Relaxed structures: PbSnSTe

One point defect at a time was put into PbSnSTe: S vacancy; Te vacancy. The perfect cell has 28 atoms. Its lattice was held, and the atoms relaxed.

PbSnSTe (R3m), relaxed in r2SCAN (our DFT code):
{"group": "R3m", "cell": {"a": 4.363, "c": 21.652}, "sites": [["Pb", "3a", 0, 0, 0.013], ["S", "3a", 0, 0, 0.7474], ["Sn", "3a", 0, 0, 0.4957], ["Te", "3a", 0, 0, 0.2438]]}

PbSnSTe (R3m), relaxed in PBE (VASP):
{"group": "R3m", "cell": {"a": 4.382, "c": 21.498}, "sites": [["Pb", "3a", 0, 0, 0.9878], ["S", "3a", 0, 0, 0.2506], ["Sn", "3a", 0, 0, 0.5065], ["Te", "3a", 0, 0, 0.7552]]}

PbSnSTe (R3m), relaxed in r2SCAN+rVV10 (our DFT code):
{"group": "R3m", "cell": {"a": 4.344, "c": 21.234}, "sites": [["Pb", "3a", 0, 0, 0.9878], ["S", "3a", 0, 0, 0.2505], ["Sn", "3a", 0, 0, 0.5064], ["Te", "3a", 0, 0, 0.7553]]}

PbSnSTe (R3m), relaxed in LDA (CP2K):
{"group": "R3m", "cell": {"a": 4.264, "c": 20.806}, "sites": [["Pb", "3a", 0, 0, 0.0105], ["S", "3a", 0, 0, 0.7504], ["Sn", "3a", 0, 0, 0.4925], ["Te", "3a", 0, 0, 0.2466]]}

A neutral S vacancy in PbSnSTe (R3m), 28-atom cell, relaxed in r2SCAN (our DFT code):
{"group": "R3", "cell": {"a": 11.545, "c": 21.652}, "sites": [["Pb", "3a", 0, 0, 0.9862], ["Pb", "9b", 0.0501, 0.8111, 0.6538], ["Pb", "9b", 0.1455, 0.4362, 0.9851], ["S", "9b", 0.0503, 0.8093, 0.9188], ["S", "9b", 0.1422, 0.4275, 0.2534], ["Sn", "3a", 0, 0, 0.5048], ["Sn", "9b", 0.0407, 0.8058, 0.1738], ["Sn", "9b", 0.1411, 0.427, 0.5043], ["Te", "3a", 0, 0, 0.7565], ["Te", "9b", 0.044, 0.8073, 0.4239], ["Te", "9b", 0.1404, 0.4301, 0.7556]]}

A neutral S vacancy in PbSnSTe (R3m), 28-atom cell, relaxed in PBEsol (GPAW):
{"group": "R3", "cell": {"a": 11.382, "c": 20.987}, "sites": [["Pb", "3a", 0, 0, 0.0078], ["Pb", "9b", 0.041, 0.2255, 0.6791], ["Pb", "9b", 0.1458, 0.718, 0.0088], ["S", "9b", 0.0484, 0.2387, 0.4193], ["S", "9b", 0.1438, 0.7165, 0.7532], ["Sn", "3a", 0, 0, 0.4909], ["Sn", "9b", 0.0482, 0.2398, 0.1572], ["Sn", "9b", 0.1383, 0.7066, 0.4893], ["Te", "3a", 0, 0, 0.2467], ["Te", "9b", 0.0425, 0.237, 0.9142], ["Te", "9b", 0.1393, 0.7098, 0.246]]}

A neutral S vacancy in PbSnSTe (R3m), 28-atom cell, relaxed in PBE (VASP):
{"group": "R3", "cell": {"a": 11.594, "c": 21.498}, "sites": [["Pb", "3a", 0, 0, 0.0092], ["Pb", "9b", 0.0423, 0.2298, 0.6793], ["Pb", "9b", 0.1458, 0.7176, 0.0096], ["S", "9b", 0.0472, 0.2382, 0.4175], ["S", "9b", 0.1426, 0.7159, 0.7519], ["Sn", "3a", 0, 0, 0.4919], ["Sn", "9b", 0.048, 0.24, 0.1588], ["Sn", "9b", 0.136, 0.7069, 0.4906], ["Te", "3a", 0, 0, 0.2461], ["Te", "9b", 0.0438, 0.2365, 0.9132], ["Te", "9b", 0.1409, 0.7107, 0.2456]]}

A neutral S vacancy in PbSnSTe (R3m), 28-atom cell, relaxed in r2SCAN+rVV10 (our DFT code):
{"group": "R3", "cell": {"a": 11.493, "c": 21.234}, "sites": [["Pb", "3a", 0, 0, 0.9912], ["Pb", "9b", 0.0512, 0.8131, 0.6573], ["Pb", "9b", 0.1491, 0.4416, 0.9866], ["S", "9b", 0.0509, 0.8098, 0.9144], ["S", "9b", 0.1408, 0.4281, 0.2493], ["Sn", "3a", 0, 0, 0.5082], ["Sn", "9b", 0.0378, 0.8025, 0.1761], ["Sn", "9b", 0.1405, 0.4259, 0.5082], ["Te", "3a", 0, 0, 0.7537], ["Te", "9b", 0.0428, 0.8064, 0.4218], ["Te", "9b", 0.1398, 0.4294, 0.753]]}

A neutral S vacancy in PbSnSTe (R3m), 28-atom cell, relaxed in LDA (CP2K):
{"group": "R3", "cell": {"a": 11.282, "c": 20.806}, "sites": [["Pb", "3a", 0, 0, 0.0068], ["Pb", "9b", 0.0411, 0.2262, 0.6789], ["Pb", "9b", 0.146, 0.7179, 0.0083], ["S", "9b", 0.0476, 0.2386, 0.419], ["S", "9b", 0.1435, 0.7162, 0.7531], ["Sn", "3a", 0, 0, 0.491], ["Sn", "9b", 0.0487, 0.2398, 0.1569], ["Sn", "9b", 0.1385, 0.7067, 0.4889], ["Te", "3a", 0, 0, 0.2478], ["Te", "9b", 0.0428, 0.2373, 0.9153], ["Te", "9b", 0.1391, 0.7097, 0.2466]]}

A neutral Te vacancy in PbSnSTe (R3m), 28-atom cell, relaxed in r2SCAN (our DFT code):
{"group": "R3", "cell": {"a": 11.545, "c": 21.652}, "sites": [["Pb", "3a", 0, 0, 0.5672], ["Pb", "9b", 0.0388, 0.8321, 0.2323], ["Pb", "9b", 0.1459, 0.4196, 0.5671], ["S", "3a", 0, 0, 0.8102], ["S", "9b", 0.0145, 0.737, 0.4909], ["S", "9b", 0.0947, 0.4029, 0.8105], ["Sn", "3a", 0, 0, 0.0745], ["Sn", "9b", 0.0698, 0.8316, 0.7472], ["Sn", "9b", 0.1761, 0.4369, 0.0874], ["Te", "9b", 0.0636, 0.8178, 0.9922], ["Te", "9b", 0.1488, 0.4186, 0.3136]]}

A neutral Te vacancy in PbSnSTe (R3m), 28-atom cell, relaxed in PBEsol (GPAW):
{"group": "R3", "cell": {"a": 11.382, "c": 20.987}, "sites": [["Pb", "3a", 0, 0, 0.7237], ["Pb", "9b", 0.0574, 0.2412, 0.3888], ["Pb", "9b", 0.1611, 0.708, 0.7226], ["S", "3a", 0, 0, 0.4687], ["S", "9b", 0.0239, 0.2551, 0.1407], ["S", "9b", 0.1004, 0.6903, 0.4599], ["Sn", "3a", 0, 0, 0.2045], ["Sn", "9b", 0.0503, 0.2224, 0.8705], ["Sn", "9b", 0.1509, 0.7232, 0.2069], ["Te", "9b", 0.06, 0.2469, 0.6325], ["Te", "9b", 0.1471, 0.7241, 0.9585]]}

A neutral Te vacancy in PbSnSTe (R3m), 28-atom cell, relaxed in PBE (VASP):
{"group": "R3", "cell": {"a": 11.594, "c": 21.498}, "sites": [["Pb", "3a", 0, 0, 0.7194], ["Pb", "9b", 0.0572, 0.2417, 0.3885], ["Pb", "9b", 0.162, 0.7103, 0.7228], ["S", "3a", 0, 0, 0.4696], ["S", "9b", 0.0241, 0.257, 0.1402], ["S", "9b", 0.0924, 0.6889, 0.461], ["Sn", "3a", 0, 0, 0.2082], ["Sn", "9b", 0.0589, 0.2285, 0.8682], ["Sn", "9b", 0.1526, 0.7237, 0.2068], ["Te", "9b", 0.0609, 0.2478, 0.634], ["Te", "9b", 0.1475, 0.7249, 0.959]]}

A neutral Te vacancy in PbSnSTe (R3m), 28-atom cell, relaxed in r2SCAN+rVV10 (our DFT code):
{"group": "R3", "cell": {"a": 11.493, "c": 21.234}, "sites": [["Pb", "3a", 0, 0, 0.2799], ["Pb", "9b", 0.04, 0.8333, 0.9468], ["Pb", "9b", 0.148, 0.4219, 0.2793], ["S", "3a", 0, 0, 0.5273], ["S", "9b", 0.0157, 0.7435, 0.2063], ["S", "9b", 0.096, 0.4054, 0.5245], ["Sn", "3a", 0, 0, 0.7925], ["Sn", "9b", 0.065, 0.8263, 0.4602], ["Sn", "9b", 0.1735, 0.4403, 0.7996], ["Te", "9b", 0.0611, 0.8165, 0.7071], ["Te", "9b", 0.1479, 0.4187, 0.03]]}

A neutral Te vacancy in PbSnSTe (R3m), 28-atom cell, relaxed in LDA (CP2K):
{"group": "R3", "cell": {"a": 11.282, "c": 20.806}, "sites": [["Pb", "3a", 0, 0, 0.866], ["Pb", "9b", 0.0566, 0.2419, 0.5311], ["Pb", "9b", 0.1621, 0.7078, 0.8642], ["S", "3a", 0, 0, 0.6122], ["S", "9b", 0.0248, 0.2553, 0.284], ["S", "9b", 0.0947, 0.6882, 0.6025], ["Sn", "3a", 0, 0, 0.3468], ["Sn", "9b", 0.0522, 0.2224, 0.0127], ["Sn", "9b", 0.1518, 0.7244, 0.349], ["Te", "9b", 0.06, 0.2465, 0.7772], ["Te", "9b", 0.1474, 0.7248, 0.1029]]}
